Relaxed structures: AgGaS2

Superlattices of AgGaS2 and AuGaS2 were built with (001) interfaces. Each has n planes of Ag and then n of Au, and n was varied. Each stands free: its atoms and lattice relaxed, so the two kinds of layer share one in-plane lattice. The two pure crystals are given unstrained, in the same structure.

AgGaS2 (I-42d), relaxed in PBEsol (GPAW):
{"group": "I-42d", "cell": {"a": 5.668, "c": 10.576}, "sites": [["Ag", "4a", 0, 0, 0], ["Ga", "4b", 0, 0, 0.5], ["S", "8d", 0.2211, 0.75, 0.625]]}

AgAuGa2S4 (I-4), 1 + 1 superlattice, unstable to distortion according to a learned potential, relaxed in r2SCAN (VASP):
{"group": "I-4", "cell": {"a": 5.693, "c": 10.507}, "sites": [["Ag", "2a", 0, 0, 0], ["Au", "2d", 0, 0.5, 0.75], ["Ga", "2b", 0, 0, 0.5], ["Ga", "2c", 0, 0.5, 0.25], ["S", "8g", 0.2147, 0.7521, 0.3739]]}

AgAuGa2S4 (P2221), 2 + 2 superlattice, unstable to distortion according to a learned potential, relaxed in r2SCAN (VASP):
{"group": "P222_1", "cell": {"a": 5.632, "b": 10.583, "c": 5.764}, "sites": [["Ag", "2c", 0, 0.1256, 0.25], ["Au", "2d", 0.5, 0.3233, 0.25], ["Ga", "2c", 0, 0.3897, 0.75], ["Ga", "2d", 0.5, 0.1251, 0.75], ["S", "2a", 0.2881, 0, 0.5], ["S", "2b", 0.2282, 0.5, 0.5], ["S", "4e", 0.2418, 0.2507, 0.9544]]}
